Relaxed structures: Lu2SiO5

In Lu2SiO5, one Si atom in 4 was replaced by Co, Zn or Sn. All runs used one cell of 32 atoms, in which the atoms and the lattice relaxed.

Lu2SiO5 (P21/c), relaxed in r2SCAN:
{"group": "P2_1/c", "cell": {"a": 9.048, "b": 6.632, "c": 6.613, "beta": 101.36}, "sites": [["Lu", "4e", 0.0331, 0.1183, 0.2294], ["Lu", "4e", 0.3552, 0.1412, 0.006], ["O", "4e", 0.1079, 0.1218, 0.9245], ["O", "4e", 0.1152, 0.6458, 0.9754], ["O", "4e", 0.2886, 0.0596, 0.3008], ["O", "4e", 0.3555, 0.0634, 0.6822], ["O", "4e", 0.3995, 0.7038, 0.5023], ["Si", "4e", 0.2977, 0.5968, 0.9986]]}

Co substituting for Si in Lu2SiO5 (P21/c), 1 in 4, spin-polarized, relaxed in r2SCAN:
32
Lattice="1.3934 -0.001 -6.4983 -0.0217 -6.6457 -0.0059 -9.1066 -0.0298 -0.3414" pbc="T T T"
Lu -1.853 -5.703 -6.568
O -2.247 -1.345 -6.573
Si -1.323 -2.667 -6.521
O 0.295 -2.338 -6.337
O 0.289 -5.831 -6.042
O -4.747 -2.971 -5.632
Lu -7.724 -0.811 -5.36
O -1.524 -3.703 -5.238
O -5.52 -0.523 -4.903
Lu 0.674 -4.103 -4.752
O -2.272 -6.191 -4.469
O -7.347 -2.547 -4.074
O -7.491 -5.737 -3.78
Co -5.702 -5.968 -3.546
O -4.681 -4.549 -3.456
Lu -5.202 -2.386 -3.547
O -2.972 -1.95 -3.373
Lu -2.496 -4.221 -3.306
Si -2.041 -0.633 -3.275
O -0.435 -0.998 -3.061
O -0.394 -4.12 -2.761
O -5.364 -0.524 -2.303
Lu -8.424 -2.57 -2.103
O -2.262 -6.242 -1.996
O -6.198 -2.985 -1.614
Lu -0.027 -5.875 -1.507
O -2.963 -3.736 -1.214
O -8.013 -0.84 -0.841
O -8.025 -4.341 -0.519
O -5.488 -5.359 -0.262
Si -6.404 -4.03 -0.335
Lu -5.875 -1.028 -0.26

Co substituting for Si in Lu2SiO5 (P21/c), 1 in 4, spin-polarized, relaxed in PBEsol:
32
Lattice="1.377 -0.0007 -6.4924 -0.0228 -6.6199 -0.0058 -9.0887 -0.0311 -0.3603" pbc="T T T"
O -2.261 -1.322 -6.567
Lu -1.859 -5.675 -6.548
Si -1.334 -2.649 -6.508
O 0.292 -2.327 -6.317
O 0.279 -5.808 -6.036
O -4.745 -2.957 -5.65
Lu -7.706 -0.808 -5.379
O -1.537 -3.694 -5.22
O -5.518 -0.528 -4.934
Lu 0.65 -4.087 -4.74
O -2.274 -6.16 -4.458
O -7.341 -2.54 -4.091
O -7.502 -5.722 -3.807
Co -5.708 -5.937 -3.575
Lu -5.202 -2.369 -3.576
O -4.678 -4.52 -3.476
O -2.982 -1.957 -3.367
Lu -2.502 -4.212 -3.289
Si -2.045 -0.637 -3.263
O -0.434 -1 -3.038
O -0.401 -4.102 -2.756
O -5.363 -0.521 -2.328
Lu -8.4 -2.565 -2.123
O -2.266 -6.209 -1.981
O -6.18 -2.966 -1.643
Lu -0.039 -5.854 -1.505
O -2.963 -3.728 -1.207
O -7.997 -0.837 -0.862
O -8.015 -4.328 -0.557
Si -6.389 -4.024 -0.362
O -5.469 -5.358 -0.279
Lu -5.864 -1.029 -0.293

Co substituting for Si in Lu2SiO5 (P21/c), 1 in 4, spin-polarized, relaxed in r2SCAN+rVV10:
32
Lattice="1.4076 -0.0016 -6.4503 -0.0201 -6.646 -0.006 -9.0623 -0.0277 -0.3096" pbc="T T T"
Lu -1.826 -5.703 -6.553
Lu -4.436 -1.028 -6.648
Si -1.289 -2.668 -6.5
O -2.202 -1.343 -6.527
O 0.333 -2.343 -6.335
O 0.3 -5.838 -6
O -4.676 -2.972 -5.531
Lu -7.689 -0.812 -5.275
O -1.479 -3.704 -5.218
O -5.493 -0.524 -4.816
Lu 0.708 -4.108 -4.73
O -2.279 -6.189 -4.466
O -7.294 -2.55 -4.01
O -7.454 -5.738 -3.689
Co -5.667 -5.971 -3.461
Lu -5.165 -2.383 -3.459
O -4.659 -4.549 -3.39
O -2.938 -1.953 -3.361
Lu -2.475 -4.222 -3.317
Si -2.017 -0.632 -3.281
O -0.407 -0.991 -3.088
O -0.389 -4.116 -2.743
O -5.29 -0.522 -2.225
O -2.226 -6.246 -1.999
Lu -8.395 -2.564 -2.045
O -6.182 -2.982 -1.555
Lu -0.01 -5.872 -1.505
O -2.97 -3.734 -1.236
O -7.966 -0.83 -0.802
O -8.003 -4.331 -0.439
Si -6.379 -4.026 -0.276
O -5.474 -5.36 -0.225

Zn substituting for Si in Lu2SiO5 (P21/c), 1 in 4, spin-polarized, relaxed in r2SCAN:
32
Lattice="1.3828 -0.0001 -6.4485 -0.067 -6.704 -0.0144 -9.106 -0.0919 -0.3543" pbc="T T T"
Lu -1.902 -5.784 -6.567
Si -1.343 -2.712 -6.514
O -2.26 -1.387 -6.513
O 0.28 -2.386 -6.379
O 0.232 -5.899 -6.043
O -4.738 -3.098 -5.525
Lu -7.783 -0.892 -5.297
O -1.506 -3.752 -5.233
O -5.634 -0.628 -4.869
Lu 0.702 -4.16 -4.778
O -2.339 -6.239 -4.475
O -7.38 -2.661 -4.048
O -7.601 -5.872 -3.802
Zn -5.694 -5.983 -3.508
O -4.668 -4.471 -3.457
Lu -5.249 -2.353 -3.462
O -2.975 -1.961 -3.382
Lu -2.49 -4.236 -3.335
Si -2.055 -0.639 -3.287
O -0.45 -1.024 -3.084
O -0.396 -4.191 -2.752
O -5.337 -0.591 -2.215
Lu -8.463 -2.674 -2.088
O -2.296 -6.305 -2.019
O -6.246 -3.071 -1.557
Lu -0.055 -5.967 -1.527
O -3.023 -3.785 -1.25
O -8.026 -0.928 -0.863
O -8.064 -4.443 -0.466
Si -6.444 -4.13 -0.3
O -5.538 -5.46 -0.242
Lu -5.901 -1.054 -0.24

Zn substituting for Si in Lu2SiO5 (P21/c), 1 in 4, spin-polarized, relaxed in PBEsol:
32
Lattice="1.3631 -0.0015 -6.4232 -0.0608 -6.6869 -0.0147 -9.0859 -0.0835 -0.3765" pbc="T T T"
Lu -1.897 -5.755 -6.53
Si -1.351 -2.694 -6.48
O -2.279 -1.363 -6.5
O 0.276 -2.367 -6.343
O 0.226 -5.883 -6.015
O -4.725 -3.068 -5.554
Lu -7.764 -0.869 -5.286
O -1.519 -3.744 -5.197
O -5.613 -0.637 -4.875
Lu 0.679 -4.159 -4.732
O -2.341 -6.225 -4.459
O -7.373 -2.647 -4.053
O -7.609 -5.851 -3.798
Zn -5.691 -5.946 -3.531
O -4.656 -4.456 -3.457
Lu -5.245 -2.372 -3.496
O -2.979 -1.978 -3.366
Lu -2.51 -4.241 -3.308
Si -2.059 -0.649 -3.269
O -0.447 -1.028 -3.059
O -0.421 -4.159 -2.729
O -5.306 -0.596 -2.256
Lu -8.456 -2.653 -2.095
O -2.287 -6.28 -2.003
O -6.237 -3.046 -1.595
Lu -0.047 -5.943 -1.539
O -3.02 -3.779 -1.236
O -8.002 -0.905 -0.879
O -8.054 -4.425 -0.499
O -5.517 -5.46 -0.278
Si -6.427 -4.121 -0.338
Lu -5.891 -1.05 -0.276

Zn substituting for Si in Lu2SiO5 (P21/c), 1 in 4, spin-polarized, relaxed in r2SCAN+rVV10:
32
Lattice="1.4016 -0.0021 -6.4046 -0.0571 -6.6987 -0.0141 -9.0696 -0.0789 -0.3176" pbc="T T T"
Lu -4.47 -1.04 -6.586
Si -1.306 -2.714 -6.487
O -2.216 -1.388 -6.46
O 0.317 -2.387 -6.364
O 0.256 -5.901 -6.002
O -4.675 -3.096 -5.428
O -1.464 -3.756 -5.21
Lu -7.742 -0.88 -5.215
O -5.593 -0.623 -4.782
Lu 0.73 -4.166 -4.742
O -2.335 -6.236 -4.469
O -7.328 -2.65 -3.98
O -7.562 -5.856 -3.719
Zn -5.663 -5.971 -3.428
O -4.649 -4.456 -3.397
Lu -5.206 -2.341 -3.379
O -2.942 -1.966 -3.367
Lu -2.472 -4.235 -3.339
Si -2.032 -0.64 -3.288
O -0.425 -1.021 -3.097
O -0.393 -4.177 -2.732
O -5.245 -0.572 -2.141
O -2.257 -6.301 -2.02
Lu -8.434 -2.652 -2.031
Lu -0.032 -5.955 -1.527
O -6.217 -3.044 -1.493
O -3.024 -3.781 -1.264
O -7.981 -0.904 -0.82
O -8.037 -4.423 -0.41
O -5.52 -5.448 -0.211
Si -6.417 -4.115 -0.248
Lu -3.268 -5.78 -0.145

Sn substituting for Si in Lu2SiO5 (P21/c), 1 in 4, relaxed in r2SCAN:
32
Lattice="1.3311 0.0003 -6.5012 -0.0434 -6.729 -0.0094 -9.1618 -0.0599 -0.4406" pbc="T T T"
Lu -1.97 -5.779 -6.555
Si -1.411 -2.698 -6.505
O -2.338 -1.374 -6.541
O 0.214 -2.361 -6.358
O 0.177 -5.917 -6.041
O -4.865 -3.059 -5.774
Lu -7.86 -0.869 -5.484
O -1.572 -3.748 -5.224
O -5.625 -0.593 -5.037
Lu 0.624 -4.158 -4.789
O -2.404 -6.244 -4.454
O -7.448 -2.616 -4.204
O -7.644 -5.83 -3.9
Lu -5.278 -2.44 -3.676
Sn -5.713 -5.997 -3.589
O -4.606 -4.476 -3.493
O -2.995 -1.968 -3.402
Lu -2.49 -4.212 -3.269
Si -2.097 -0.626 -3.28
O -0.48 -0.986 -3.094
O -0.411 -4.164 -2.736
O -5.318 -0.692 -2.356
Lu -8.525 -2.616 -2.223
O -2.315 -6.327 -1.985
O -6.336 -3.106 -1.761
Lu -0.085 -5.952 -1.512
O -3 -3.783 -1.181
O -8.084 -0.877 -0.972
O -8.127 -4.444 -0.568
Si -6.5 -4.122 -0.458
O -5.578 -5.459 -0.422
Lu -5.922 -1.124 -0.373

Sn substituting for Si in Lu2SiO5 (P21/c), 1 in 4, relaxed in PBEsol:
32
Lattice="1.3212 0.0003 -6.4882 -0.0426 -6.7085 -0.0093 -9.1429 -0.0587 -0.4498" pbc="T T T"
Lu -1.97 -5.756 -6.534
Si -1.417 -2.684 -6.489
O -2.346 -1.354 -6.526
O 0.216 -2.353 -6.336
O 0.171 -5.901 -6.027
O -4.858 -3.042 -5.773
Lu -7.842 -0.866 -5.486
O -1.576 -3.747 -5.207
O -5.623 -0.594 -5.044
Lu 0.609 -4.145 -4.777
O -2.407 -6.218 -4.443
O -7.436 -2.61 -4.206
O -7.646 -5.819 -3.907
Lu -5.273 -2.427 -3.686
Sn -5.71 -5.971 -3.59
O -4.595 -4.451 -3.499
O -2.994 -1.98 -3.396
Lu -2.486 -4.209 -3.255
Si -2.098 -0.631 -3.269
O -0.473 -0.986 -3.074
O -0.41 -4.152 -2.733
O -5.284 -0.691 -2.364
Lu -8.503 -2.608 -2.231
O -2.311 -6.299 -1.972
O -6.321 -3.081 -1.776
Lu -0.093 -5.935 -1.507
O -3.002 -3.778 -1.178
O -8.067 -0.87 -0.981
O -8.121 -4.426 -0.593
Si -6.487 -4.112 -0.472
O -5.563 -5.456 -0.435
Lu -5.913 -1.12 -0.391

Sn substituting for Si in Lu2SiO5 (P21/c), 1 in 4, relaxed in r2SCAN+rVV10:
32
Lattice="1.3312 0.0011 -6.4588 -0.0398 -6.7242 -0.0078 -9.121 -0.0551 -0.4292" pbc="T T T"
Lu -1.956 -5.771 -6.53
Si -1.392 -2.693 -6.479
O -2.31 -1.366 -6.493
O 0.235 -2.36 -6.35
O 0.179 -5.916 -5.998
O -4.811 -3.055 -5.71
Lu -7.833 -0.862 -5.425
O -1.543 -3.744 -5.2
O -5.608 -0.585 -4.979
Lu 0.64 -4.157 -4.762
O -2.42 -6.234 -4.443
O -7.409 -2.611 -4.165
O -7.614 -5.823 -3.834
Lu -5.251 -2.435 -3.626
Sn -5.685 -5.993 -3.521
O -4.591 -4.467 -3.451
O -2.975 -1.973 -3.395
Lu -2.477 -4.211 -3.268
Si -2.088 -0.627 -3.282
O -0.467 -0.981 -3.115
O -0.409 -4.158 -2.716
O -5.242 -0.692 -2.308
Lu -8.5 -2.604 -2.187
O -2.291 -6.328 -1.981
O -6.319 -3.094 -1.732
Lu -0.075 -5.945 -1.508
O -3.003 -3.777 -1.192
O -8.039 -0.862 -0.959
O -8.098 -4.433 -0.526
O -5.558 -5.456 -0.423
Si -6.471 -4.114 -0.433
Lu -5.893 -1.121 -0.341
